Crystal record: BaLa (P-3m1)

BaLa was modelled from BaSr (P-3m1) by replacing Sr by La.

We optimised the atoms and lattice with plane-wave PBEsol in our DFT code, keeping the symmetry. For comparison we relaxed it with the hybrid HSE06 (our DFT code).

Computing times, on virtual CPUs of a shared AMD EPYC server
Method | k-points | One run
PBEsol (our DFT code) | 10×10×3 | 16 s on 1 CPU
r2SCAN (our DFT code) | 10×10×3 | 36 s on 1 CPU
HSE06 (our DFT code) | 8×8×3 | 29 s on 4 CPUs
HSE03+SOC (our DFT code) | 8×8×3 | 77 s on 12 CPUs
One run is the wall time to compute the 4-atom cell from scratch, at fixed geometry with those k-points, plus any analysis of its bands, orbitals and charges, which differs between methods.

The plasma energy is the unscreened one, from the bands' slopes on the Fermi surface, which was sampled on a fine grid of its own, and not on the k-mesh. It is not the plasmon's energy, which is shifted by transitions between bands. Among metals that have been measured, Drude fits to optical data mostly come within 10% of such values for simple and noble metals. They are up to about 40% lower for transition metals and their compounds, and lower still for strongly correlated ones. The mean over directions is a root mean square. The product ρλ of resistivity and mean free path follows from the Fermi surface alone, which was sampled on a fine grid of its own, and not on the k-mesh. It assumes one mean free path λ for all electrons, and gives neither ρ nor λ by itself. The smaller it is, the less resistivity a thin film's or wire's surfaces add. As a guide to real films it is rough: among metals that have been measured, fits to resistivity against thickness match it for some, and are larger for most, at times tenfold. The mean over directions is a harmonic one. HSE06 tends to make a metal's bands too wide and its moments too large, so a GGA is often nearer to measurement.

The crystal is trigonal, P-3m1 (No. 164), with a = 3.962 Å, c = 12.865 Å. Its sites are La 2d (2/3, 1/3, 0.3933); Ba 2d (1/3, 2/3, 0.1424).

At 0 K, PBEsol finds an imaginary vibration in a supercell of 128 atoms, which may only come from too few k-points, though PBEsol in the program GPAW finds no imaginary vibration at the zone centre. In PBEsol it is unstable against its elements.

Method | Formation energy (eV/atom) | Volume per atom (Å³) | Drude plasma energy (mean over directions), in eV | Resistivity times mean free path, ρλ (mean over directions), in 10⁻¹⁶ Ω m²
PBEsol | 0.121 | 43.72 | 2.98 | 15.3
HSE06 | 0.113 | 50.11 | n/a | n/a

It has no band gap in PBEsol, and the states at the Fermi level are mainly La d and Ba d. It has none in HSE06 or HSE03+SOC either. r2SCAN in our DFT code disagrees on the resistivity times mean free path, ρλ (mean over directions), giving 22.7 × 10⁻¹⁶ Ω m². r2SCAN-L in the program VASP has no result, as it failed a test of convergence.